Crystal record: SnCO4 (P2)

This crystal was modelled from SiCO4 (P2; itself made from SiO2 by substitution) by replacing Si by Sn.

Structure relaxed by PBEsol in our DFT code. Also run on that structure: the hybrid HSE06@PBE (GPAW). Relaxed separately: the machine-learned potential SevenNet-0.

Computing times, on virtual CPUs of a shared Intel Xeon (Granite Rapids) server
Method | k-points | One run
PBEsol (our DFT code) | 5×5×3 | 2.2 min on 1 CPU
r2SCAN (VASP) | 5×5×3 | not given
HSE06@PBE (GPAW) | 3×3×2 | not given
SevenNet-0 | n/a | under 1 s on 1 CPU
One run is the wall time to compute the 18-atom cell from scratch, at fixed geometry with those k-points, plus any analysis of its bands, orbitals and charges, which differs between methods.

An atom moved by 0.9 Å as the cell relaxed, so its bonds may not be those that it was built with. The formation energy's elemental references include diamond-cubic C.

The crystal is monoclinic (P2). Its primitive cell in extended XYZ format, in Å:
18
Lattice="-0.1452 5.1663 0 0 0 4.1717 8.8899 -0.0415 0" pbc="T T T"
C 2.087 4.237 2.917
C 0 0 2.214
C 6.658 0.888 2.917
O 3.482 1.596 1.369
O 3.161 4.712 3.468
O 1.609 2.926 3.31
O 1.129 0.026 3.057
O 2.352 4.113 1.556
O 0.028 1.163 1.407
O 7.616 5.099 3.057
O 8.716 3.961 1.407
O 6.393 1.012 1.556
O 5.263 3.529 1.369
O 7.136 2.198 3.31
O 5.584 0.412 3.468
Sn 1.7 2.253 1.129
Sn 7.045 2.872 1.129
Sn 4.445 -0.021 0.99

At 0 K, PBEsol finds no imaginary vibration at the zone centre, though SevenNet-0 finds a vibration that is very soft or unstable.

Property | Method and value
Band gap (eV) | PBEsol gives 1.78, HSE06@PBE gives 3.47
Formation energy (eV/atom) | PBEsol gives −1.221, SevenNet-0 gives −1.185
Volume per atom (Å³) | PBEsol gives 10.64, SevenNet-0 gives 11.27
Bulk modulus (GPa) | SevenNet-0 gives 70

In PBEsol the gap is nearly direct; the valence edge is mainly O p; the conduction edge is mainly Sn s and O p.